Relaxed structures: CdZn2O3

One point defect at a time was put into CdZn2O3: O vacancy (next to 3 Cd and 1 Zn); Cd vacancy. The perfect cell has 24 atoms. Its lattice was held, and the atoms relaxed.

A neutral O vacancy (next to 3 Cd and 1 Zn) in CdZn2O3 (P3m1), 24-atom cell, relaxed in PBE (VASP):
{"group": "P3m1", "cell": {"a": 6.736, "c": 8.444}, "sites": [["Cd", "1c", "2/3", "1/3", 0.676], ["Cd", "3d", 0.1447, 0.2894, 0.6626], ["O", "1b", "1/3", "2/3", 0.2484], ["O", "1c", "2/3", "1/3", 0.9423], ["O", "3d", 0.0089, 0.5045, 0.5651], ["O", "3d", 0.1664, 0.3328, 0.9378], ["O", "3d", 0.3331, 0.1666, 0.2538], ["Zn", "1a", 0, 0, 0.2955], ["Zn", "1b", "1/3", "2/3", 0.0065], ["Zn", "3d", 0.0055, 0.5027, 0.3298], ["Zn", "3d", 0.3322, 0.1661, 0.0093]]}

A neutral O vacancy (next to 3 Cd and 1 Zn) in CdZn2O3 (P3m1), 24-atom cell, relaxed in LDA (SIESTA):
{"group": "P3m1", "cell": {"a": 6.534, "c": 8.236}, "sites": [["Cd", "1c", "2/3", "1/3", 0.6794], ["Cd", "3d", 0.1436, 0.2873, 0.6614], ["O", "1b", "1/3", "2/3", 0.2452], ["O", "1c", "2/3", "1/3", 0.9448], ["O", "3d", 0.0088, 0.5044, 0.5639], ["O", "3d", 0.166, 0.3321, 0.9348], ["O", "3d", 0.3325, 0.1662, 0.254], ["Zn", "1a", 0, 0, 0.31], ["Zn", "1b", "1/3", "2/3", 0.0037], ["Zn", "3d", 0.005, 0.5025, 0.3282], ["Zn", "3d", 0.3301, 0.1651, 0.0113]]}

A neutral Cd vacancy in CdZn2O3 (P3m1), 24-atom cell, spin-polarized, relaxed in LDA (SIESTA) (doubtful):
{"group": "P3m1", "cell": {"a": 6.534, "c": 8.236}, "sites": [["Cd", "3d", 0.5014, 0.0027, 0.6726], ["O", "1a", 0, 0, 0.9494], ["O", "1b", "1/3", "2/3", 0.554], ["O", "1c", "2/3", "1/3", 0.2499], ["O", "3d", 0.0008, 0.5004, 0.9371], ["O", "3d", 0.167, 0.334, 0.2467], ["O", "3d", 0.3262, 0.1631, 0.5572], ["Zn", "1b", "1/3", "2/3", 0.3198], ["Zn", "1c", "2/3", "1/3", 0.0125], ["Zn", "3d", 0.1636, 0.3272, 0.0074], ["Zn", "3d", 0.3298, 0.1649, 0.3261]]}
